Relaxed structures: BaSnO3

One point defect at a time was put into BaSnO3: Ba vacancy; Li interstitial. The perfect cell has 35 atoms. Its lattice was held, and the atoms relaxed.

A neutral Li interstitial in BaSnO3 (Pm-3m), 35-atom cell, relaxed in PBEsol (VASP):
36
Lattice="5.8333 0 -4.1248 2.9166 -8.7499 0 -5.8333 -5.8333 -4.1248" pbc="T T T"
O 1.423 -10.179 -8.229
Ba 0.001 -14.572 -6.186
O -0.041 -11.656 -6.175
Ba 2.653 -11.405 -6.174
Ba -0.027 -8.712 -6.191
O 2.917 -8.75 -6.187
Ba 3.18 -6.094 -6.2
O 0.088 -5.77 -6.193
Li 1.458 -4.375 -6.187
O 2.828 -2.98 -6.182
O 1.459 -4.37 -4.25
Sn -2.921 -8.75 -4.159
O -1.427 -7.309 -4.156
O 4.364 -4.393 -4.153
Sn -0.025 -11.669 -4.109
O -1.487 -10.216 -4.117
O 1.427 -10.191 -4.094
O 4.357 -10.219 -4.117
Sn 2.921 -8.75 -4.091
O -4.357 -7.28 -4.133
O 1.487 -7.284 -4.133
O 4.41 -7.321 -4.145
O 7.302 -7.273 -4.096
Sn 0.025 -5.831 -4.14
Sn 5.833 -5.833 -4.125
O -1.458 -4.375 -4.125
Sn 2.916 -2.918 -4.125
O 4.375 -1.458 -4.125
O -1.459 -13.129 -3.999
Ba 0.027 -8.787 -2.058
O 0.041 -5.844 -2.075
Ba 2.917 -5.833 -2.062
O 2.893 -2.951 -2.08
Ba -0.001 -2.927 -2.064
O 2.941 -8.716 -2.045
Sn 2.917 -8.748 0
